Relaxed structures: KYS2

In KYS2, a fraction x of the S atoms was replaced by Se. Every composition used one cell of 8 atoms with 4 of these sites, and the atoms and the lattice relaxed.

KYS2 (started in P-3m1), relaxed in LDA (VASP):
{"group": "C2/m", "cell": {"a": 6.791, "b": 3.922, "c": 7.376, "beta": 90.01}, "sites": [["K", "2a", 0, 0, 0], ["S", "4i", 0.1666, 0.5, 0.2964], ["Y", "2c", 0, 0, 0.5]]}

KYS2 (started in P-3m1), relaxed in TM (VASP):
{"group": "C2/m", "cell": {"a": 6.886, "b": 3.976, "c": 7.52, "beta": 90.01}, "sites": [["K", "2a", 0, 0, 0], ["S", "4i", 0.1666, 0.5, 0.2975], ["Y", "2c", 0, 0, 0.5]]}

KYS2 (P-3m1), relaxed in vdW-DF2 (SIESTA):
{"group": "P-3m1", "cell": {"a": 4.086, "c": 7.659}, "sites": [["K", "1a", 0, 0, 0], ["S", "2d", "1/3", "2/3", 0.2986], ["Y", "1b", 0, 0, 0.5]]}

K2Y2SeS3 (Cm), relaxed in PBEsol (our DFT code) (doubtful: it relaxed to a cell whose proportions differ from the given one's by over 8%):
{"group": "Cm", "cell": {"a": 16.64, "b": 4.0, "c": 6.925, "beta": 114.55}, "sites": [["K", "2a", 0.0005, 0, 0.9927], ["K", "2a", 0.4971, 0, 0.5043], ["S", "2a", 0.1527, 0.5, 0.9856], ["S", "2a", 0.3491, 0.5, 0.5162], ["S", "2a", 0.3516, 0, 0.0177], ["Se", "2a", 0.1444, 0, 0.4787], ["Y", "2a", 0.2515, 0, 0.2475], ["Y", "2a", 0.2532, 0.5, 0.7573]]}

K2Y2SeS3 (Cm), relaxed in vdW-DF2 (SIESTA):
{"group": "Cm", "cell": {"a": 17.05, "b": 4.13, "c": 7.151, "beta": 114.77}, "sites": [["K", "2a", 0.0003, 0, 0.9925], ["K", "2a", 0.4971, 0, 0.5045], ["S", "2a", 0.1526, 0.5, 0.9853], ["S", "2a", 0.3494, 0.5, 0.5166], ["S", "2a", 0.3518, 0, 0.0179], ["Se", "2a", 0.1443, 0, 0.4785], ["Y", "2a", 0.2514, 0, 0.2474], ["Y", "2a", 0.2531, 0.5, 0.7574]]}

KYSeS (C2/m), relaxed in PBEsol (our DFT code) (doubtful: it relaxed to a cell whose proportions differ from the given one's by over 8%):
{"group": "C2/m", "cell": {"a": 16.776, "b": 4.038, "c": 6.985, "beta": 114.43}, "sites": [["K", "4i", 0.2467, 0.5, 0.7612], ["S", "4i", 0.096, 0, 0.7631], ["Se", "4i", 0.107, 0.5, 0.2718], ["Y", "2a", 0, 0, 0], ["Y", "2d", 0, 0.5, 0.5]]}

KYSeS (C2/m), relaxed in LDA (VASP):
{"group": "C2/m", "cell": {"a": 16.533, "b": 3.996, "c": 6.912, "beta": 114.56}, "sites": [["K", "4i", 0.2467, 0.5, 0.7626], ["S", "4i", 0.0973, 0, 0.7644], ["Se", "4i", 0.1083, 0.5, 0.2733], ["Y", "2a", 0, 0, 0], ["Y", "2d", 0, 0.5, 0.5]]}

KYSeS (C2/m), relaxed in TM (VASP):
{"group": "C2/m", "cell": {"a": 16.836, "b": 4.053, "c": 7.008, "beta": 114.44}, "sites": [["K", "4i", 0.2467, 0.5, 0.7629], ["S", "4i", 0.0968, 0, 0.7639], ["Se", "4i", 0.1077, 0.5, 0.2726], ["Y", "2a", 0, 0, 0], ["Y", "2d", 0, 0.5, 0.5]]}

KYSeS (C2/m), relaxed in vdW-DF2 (SIESTA):
{"group": "C2/m", "cell": {"a": 17.195, "b": 4.173, "c": 7.221, "beta": 114.68}, "sites": [["K", "4i", 0.2468, 0.5, 0.7614], ["S", "4i", 0.0962, 0, 0.7637], ["Se", "4i", 0.1071, 0.5, 0.2719], ["Y", "2a", 0, 0, 0], ["Y", "2d", 0, 0.5, 0.5]]}

K2Y2Se3S (Cm), relaxed in PBEsol (our DFT code) (doubtful: it relaxed to a cell whose proportions differ from the given one's by over 8%):
{"group": "Cm", "cell": {"a": 16.969, "b": 4.076, "c": 7.057, "beta": 114.54}, "sites": [["K", "2a", 0.0006, 0.5, 0.494], ["K", "2a", 0.4976, 0.5, 0.0047], ["S", "2a", 0.3469, 0, 0.0139], ["Se", "2a", 0.1462, 0.5, 0.9802], ["Se", "2a", 0.149, 0, 0.4818], ["Se", "2a", 0.3552, 0.5, 0.5211], ["Y", "2a", 0.2516, 0, 0.247], ["Y", "2a", 0.253, 0.5, 0.7574]]}

K2Y2Se3S (Cm), relaxed in vdW-DF2 (SIESTA):
{"group": "Cm", "cell": {"a": 17.39, "b": 4.216, "c": 7.302, "beta": 114.81}, "sites": [["K", "2a", 0.0004, 0.5, 0.4935], ["K", "2a", 0.4975, 0.5, 0.0046], ["S", "2a", 0.3472, 0, 0.0145], ["Se", "2a", 0.1461, 0.5, 0.98], ["Se", "2a", 0.1487, 0, 0.4815], ["Se", "2a", 0.3556, 0.5, 0.5215], ["Y", "2a", 0.2516, 0, 0.2469], ["Y", "2a", 0.2529, 0.5, 0.7573]]}

KYSe2 (C2/m), relaxed in r2SCAN (our DFT code):
{"group": "C2/m", "cell": {"a": 7.213, "b": 4.166, "c": 7.85, "beta": 90.0}, "sites": [["K", "2a", 0, 0, 0], ["Se", "4i", 0.1666, 0.5, 0.2961], ["Y", "2c", 0, 0, 0.5]]}

KYSe2 (C2/m), relaxed in PBEsol (our DFT code) (doubtful: it relaxed to a cell whose proportions differ from the given one's by over 8%):
{"group": "C2/m", "cell": {"a": 7.123, "b": 4.115, "c": 7.788, "beta": 90.01}, "sites": [["K", "2a", 0, 0, 0], ["Se", "4i", 0.1666, 0.5, 0.2955], ["Y", "2c", 0, 0, 0.5]]}

KYSe2 (C2/m), relaxed in LDA (VASP):
{"group": "C2/m", "cell": {"a": 7.048, "b": 4.072, "c": 7.667, "beta": 90.01}, "sites": [["K", "2a", 0, 0, 0], ["Se", "4i", 0.1666, 0.5, 0.2929], ["Y", "2c", 0, 0, 0.5]]}

KYSe2 (C2/m), relaxed in TM (VASP):
{"group": "C2/m", "cell": {"a": 7.148, "b": 4.129, "c": 7.814, "beta": 90.0}, "sites": [["K", "2a", 0, 0, 0], ["Se", "4i", 0.1666, 0.5, 0.294], ["Y", "2c", 0, 0, 0.5]]}

KYSe2 (C2/m), relaxed in vdW-DF2 (SIESTA):
{"group": "C2/m", "cell": {"a": 7.377, "b": 4.26, "c": 7.963, "beta": 90.0}, "sites": [["K", "2a", 0, 0, 0], ["Se", "4i", 0.1666, 0.5, 0.7051], ["Y", "2c", 0, 0, 0.5]]}
